Relaxed structures: Au3Ni

Films of Au3Ni with (111) faces were cut to different thicknesses. Each has the bulk's composition, and bare surfaces. The in-plane lattice was held at the bulk's, and all atoms relaxed.

The (111) surface of Au3Ni (Pm-3m), 4.6 Å film, relaxed in PBEsol (GPAW):
8
Lattice="5.6155 0 0 -2.8078 4.8632 0 0 0 15.2926" pbc="T T F"
Au 0 1.62 6.417
Au -1.405 4.053 6.417
Au 1.405 4.053 6.417
Ni 2.808 1.621 6.77
Ni 0 3.242 8.523
Au 1.403 0.81 8.876
Au 4.213 0.81 8.876
Au 2.808 3.243 8.876

The (111) surface of Au3Ni (Pm-3m), 6.9 Å film, relaxed in PBEsol (GPAW):
12
Lattice="5.6155 0 0 -2.8078 4.8632 0 0 0 17.5851" pbc="T T F"
Au 0 1.641 6.456
Au -1.387 4.043 6.456
Au 1.387 4.043 6.456
Ni 2.808 1.621 6.646
Au 1.404 0.811 8.793
Au 4.212 0.811 8.793
Ni 0 3.242 8.793
Au 2.808 3.242 8.793
Ni 0 0 10.939
Au -1.387 2.441 11.129
Au 1.387 2.441 11.129
Au 0 4.844 11.129

The (111) surface of Au3Ni (Pm-3m), 9.2 Å film, relaxed in PBEsol (GPAW):
16
Lattice="5.6155 0 0 -2.8078 4.8632 0 0 0 19.8777" pbc="T T F"
Au 0 1.64 6.458
Au -1.387 4.043 6.458
Au 1.387 4.043 6.458
Ni 2.808 1.621 6.671
Au 1.394 0.805 8.799
Au 4.222 0.805 8.799
Ni 0 3.242 8.769
Au 2.808 3.254 8.799
Ni 0 0 11.108
Au -1.394 2.438 11.079
Au 1.394 2.438 11.079
Au 0 4.851 11.079
Ni 2.808 1.621 13.207
Au 0 1.602 13.42
Au -1.421 4.062 13.42
Au 1.421 4.062 13.42

The (111) surface of Au3Ni (Pm-3m), 11.5 Å film, relaxed in PBEsol (GPAW):
20
Lattice="5.6155 0 0 -2.8078 4.8632 0 0 0 22.1702" pbc="T T F"
Au 0 1.64 6.453
Au -1.388 4.043 6.453
Au 1.388 4.043 6.453
Ni 2.808 1.621 6.65
Au 1.396 0.806 8.795
Au 4.22 0.806 8.795
Ni 0 3.242 8.777
Au 2.808 3.252 8.795
Ni 0 0 11.085
Au 2.808 0 11.085
Au -1.404 2.432 11.085
Au 1.404 2.432 11.085
Au 0 1.612 13.375
Ni 2.808 1.621 13.394
Au -1.412 4.057 13.375
Au 1.412 4.057 13.375
Ni 0 3.242 15.52
Au 1.42 0.82 15.717
Au 4.195 0.82 15.717
Au 2.808 3.223 15.717
